Relaxed structures: CdZn4S3Te2

Films of CdZn4S3Te2 were cut with (010) or (100) faces. Each has the bulk's composition, and bare surfaces. Indices refer to the conventional cell of the ordered crystal (Imm2). The in-plane lattice was held at the bulk's, and all atoms relaxed.

CdZn4S3Te2 (Imm2), relaxed in HSE06:
{"group": "Imm2", "cell": {"a": 4.088, "b": 4.123, "c": 28.967}, "sites": [["Cd", "2b", 0, 0.5, 0.595], ["S", "2a", 0, 0, 0.3447], ["S", "2a", 0, 0, 0.543], ["S", "2a", 0, 0, 0.7591], ["Te", "2a", 0, 0, 0.16], ["Te", "2a", 0, 0, 0.9439], ["Zn", "2b", 0, 0.5, 0.2154], ["Zn", "2b", 0, 0.5, 0.3878], ["Zn", "2b", 0, 0.5, 0.8016], ["Zn", "2b", 0, 0.5, 0.9995]]}

CdZn4S3Te2 (Imm2), relaxed in r2SCAN+D3(BJ)-ATM:
{"group": "Imm2", "cell": {"a": 4.052, "b": 4.089, "c": 28.679}, "sites": [["Cd", "2b", 0, 0.5, 0.5949], ["S", "2a", 0, 0, 0.3446], ["S", "2a", 0, 0, 0.5424], ["S", "2a", 0, 0, 0.7596], ["Te", "2a", 0, 0, 0.1607], ["Te", "2a", 0, 0, 0.9436], ["Zn", "2b", 0, 0.5, 0.2161], ["Zn", "2b", 0, 0.5, 0.3873], ["Zn", "2b", 0, 0.5, 0.8018], ["Zn", "2b", 0, 0.5, 0.9991]]}

The (010) surface of CdZn4S3Te2 (Imm2), 8.1 Å film, relaxed in HSE06:
40
Lattice="4.0883 0 0 0 28.9666 0 0 0 19.1091" pbc="T T F"
S 0 15.77 5.868
Te 0 4.376 6.243
S 0 9.648 6.227
Zn 2.044 14.78 6.337
S 0 22.259 6.627
Te 0 27.424 6.615
Zn 2.044 8.747 6.847
Zn 2.044 21.212 6.928
Cd 2.044 2.931 7.333
Zn 2.044 26.165 7.504
Zn 0 11.158 7.979
Te 2.044 12.808 8.036
Cd 0 17.167 7.953
Te 2.044 19.031 8.349
Zn 0 5.881 8.382
S 2.044 7.174 8.53
Zn 0 23.2 8.751
Zn 0 28.824 8.841
S 2.044 1.138 9.043
S 2.044 24.457 9.025
S 0 9.974 10.084
S 0 15.621 10.066
Zn 2.044 14.34 10.268
Zn 2.044 8.716 10.358
S 0 21.658 10.58
Zn 2.044 20.364 10.727
Te 0 4.548 10.76
Zn 2.044 25.642 11.13
Te 0 27.291 11.074
Cd 2.044 2.684 11.156
Zn 0 11.681 11.606
Cd 0 17.415 11.777
Zn 0 6.729 12.181
Zn 0 23.231 12.262
S 2.044 7.776 12.482
Te 2.044 12.941 12.494
Zn 0 0.297 12.772
Te 2.044 18.859 12.866
S 2.044 24.131 12.882
S 2.044 1.286 13.241

The (010) surface of CdZn4S3Te2 (Imm2), 8.1 Å film, relaxed in r2SCAN+D3(BJ)-ATM:
40
Lattice="4.0518 0 0 0 28.6784 0 0 0 19.1091" pbc="T T F"
S 0 15.609 5.858
S 0 9.538 6.231
Te 0 4.355 6.253
Zn 2.026 14.641 6.363
S 0 22.073 6.64
Te 0 27.145 6.628
Zn 2.026 8.659 6.876
Zn 2.026 21.035 6.972
Cd 2.026 2.914 7.377
Zn 2.026 25.904 7.535
Zn 0 11.031 7.978
Te 2.026 12.668 8.033
Cd 0 16.979 7.957
Zn 0 5.824 8.394
Te 2.026 18.851 8.357
S 2.026 7.101 8.546
Zn 0 22.975 8.764
Zn 0 28.512 8.855
S 2.026 24.212 9.043
S 2.026 1.099 9.056
S 0 9.873 10.066
S 0 15.438 10.053
Zn 2.026 8.636 10.345
Zn 2.026 14.173 10.254
S 0 21.44 10.563
Zn 2.026 20.163 10.715
Te 0 4.512 10.753
Zn 2.026 25.37 11.131
Te 0 27.008 11.076
Cd 2.026 2.64 11.152
Zn 0 11.565 11.574
Cd 0 17.253 11.732
Zn 0 6.696 12.137
Zn 0 22.998 12.233
S 2.026 7.733 12.469
Te 2.026 12.806 12.481
Zn 0 0.302 12.746
Te 2.026 18.694 12.856
S 2.026 23.877 12.878
S 2.026 1.27 13.251

The (100) surface of CdZn4S3Te2 (Imm2), 8.1 Å film, relaxed in HSE06:
40
Lattice="28.9666 0 0 0 4.1227 0 0 0 19.055" pbc="T T F"
S 1.119 0 5.781
S 7.989 0 6.127
Cd 2.403 2.061 6.174
Te 13.34 0 6.552
S 23.988 0 6.621
Te 18.975 0 6.69
Zn 8.849 2.061 6.782
Zn 25.043 2.061 6.848
Zn 14.44 2.061 7.619
Zn 20.209 2.061 7.6
Te 4.714 2.061 7.696
Zn 6.355 0 7.765
Zn 28.949 0 7.792
Te 27.327 2.061 8.094
Zn 11.626 0 8.544
S 10.335 2.061 8.543
Zn 23.16 0 8.79
Cd 17.472 0 9.046
S 21.918 2.061 9.123
S 15.94 2.061 9.344
S 1.456 0 9.711
S 7.435 0 9.932
Cd 2.989 2.061 10.009
Zn 8.676 2.061 10.265
S 24.818 0 10.512
Zn 26.109 2.061 10.511
Te 12.844 0 10.961
Zn 14.465 2.061 11.263
Zn 20.838 2.061 11.29
Te 19.197 0 11.359
Zn 28.923 0 11.436
Zn 5.726 0 11.455
Zn 10.56 0 12.207
Zn 23.333 0 12.273
Te 4.492 2.061 12.365
S 9.504 2.061 12.434
Te 27.824 2.061 12.503
Cd 16.886 0 12.881
S 22.473 2.061 12.928
S 15.602 2.061 13.274

The (100) surface of CdZn4S3Te2 (Imm2), 8.1 Å film, relaxed in PBEsol:
40
Lattice="28.6084 0 0 0 4.0728 0 0 0 19.055" pbc="T T F"
S 1.064 0 5.768
S 7.924 0 6.114
Cd 2.343 2.036 6.217
Te 13.209 0 6.605
S 23.627 0 6.667
Te 18.729 0 6.761
Zn 8.752 2.036 6.817
Zn 24.679 2.036 6.923
Te 4.682 2.036 7.649
Zn 6.306 0 7.738
Zn 14.274 2.036 7.704
Zn 19.94 2.036 7.696
Zn 28.582 0 7.779
Te 26.977 2.036 8.088
Zn 11.506 0 8.573
S 10.234 2.036 8.551
Zn 22.871 0 8.838
Cd 17.282 0 9.124
S 21.653 2.036 9.179
S 15.754 2.036 9.413
S 1.449 0 9.642
S 7.348 0 9.876
Cd 2.978 2.036 9.931
Zn 8.567 2.036 10.217
S 24.538 0 10.504
Zn 25.81 2.036 10.482
Te 12.673 0 10.967
Zn 14.277 2.036 11.276
Zn 20.61 2.036 11.317
Zn 5.636 0 11.359
Te 18.987 0 11.406
Zn 28.578 0 11.351
Zn 10.375 0 12.132
Zn 23.056 0 12.238
Te 4.425 2.036 12.294
S 9.323 2.036 12.388
Te 27.513 2.036 12.45
Cd 16.648 0 12.838
S 22.228 2.036 12.941
S 15.368 2.036 13.287

The (100) surface of CdZn4S3Te2 (Imm2), 8.1 Å film, relaxed in r2SCAN:
40
Lattice="28.8096 0 0 0 4.1052 0 0 0 19.055" pbc="T T F"
S 1.075 0 5.772
S 7.98 0 6.124
Cd 2.364 2.053 6.201
Te 13.289 0 6.587
S 23.814 0 6.644
Te 18.886 0 6.721
Zn 8.816 2.053 6.798
Zn 24.859 2.053 6.885
Zn 20.101 2.053 7.645
Zn 6.348 0 7.748
Te 4.716 2.053 7.658
Zn 14.366 2.053 7.667
Zn 28.773 0 7.781
Te 27.159 2.053 8.076
S 10.293 2.053 8.549
Zn 11.574 0 8.566
Zn 23.032 0 8.816
Cd 17.398 0 9.086
S 21.805 2.053 9.152
S 15.85 2.053 9.386
S 1.446 0 9.669
S 7.401 0 9.903
Cd 2.993 2.053 9.969
Zn 8.628 2.053 10.239
S 24.698 0 10.506
Zn 25.979 2.053 10.489
Te 12.755 0 10.979
Zn 14.368 2.053 11.274
Zn 20.752 2.053 11.307
Zn 5.696 0 11.41
Te 19.121 0 11.397
Zn 28.771 0 11.388
Zn 10.454 0 12.17
Zn 23.221 0 12.257
Te 4.481 2.053 12.334
S 9.409 2.053 12.411
Te 27.694 2.053 12.468
Cd 16.769 0 12.854
S 22.385 2.053 12.931
S 15.48 2.053 13.283

The (100) surface of CdZn4S3Te2 (Imm2), 8.1 Å film, relaxed in r2SCAN+D3(BJ)-ATM:
40
Lattice="28.6784 0 0 0 4.089 0 0 0 19.055" pbc="T T F"
S 1.068 0 5.779
S 7.946 0 6.13
Cd 2.359 2.044 6.222
Te 13.221 0 6.584
S 23.697 0 6.633
Te 18.796 0 6.707
Zn 8.78 2.044 6.81
Zn 24.744 2.044 6.884
Zn 20.009 2.044 7.639
Te 4.698 2.044 7.683
Zn 14.295 2.044 7.67
Zn 6.326 0 7.762
Zn 28.644 0 7.788
Te 27.035 2.044 8.082
Zn 11.522 0 8.571
S 10.247 2.044 8.562
Zn 22.928 0 8.807
Cd 17.32 0 9.071
S 21.709 2.044 9.145
S 15.779 2.044 9.384
S 1.44 0 9.671
S 7.37 0 9.91
Cd 2.981 2.044 9.984
Zn 8.589 2.044 10.248
S 24.586 0 10.493
Zn 25.861 2.044 10.484
Te 12.696 0 10.973
Zn 14.305 2.044 11.267
Zn 20.665 2.044 11.293
Zn 5.67 0 11.416
Te 19.037 0 11.372
Zn 28.635 0 11.385
Zn 10.405 0 12.171
Zn 23.119 0 12.245
Te 4.457 2.044 12.348
S 9.357 2.044 12.422
Te 27.56 2.044 12.471
Cd 16.698 0 12.833
S 22.285 2.044 12.925
S 15.408 2.044 13.276
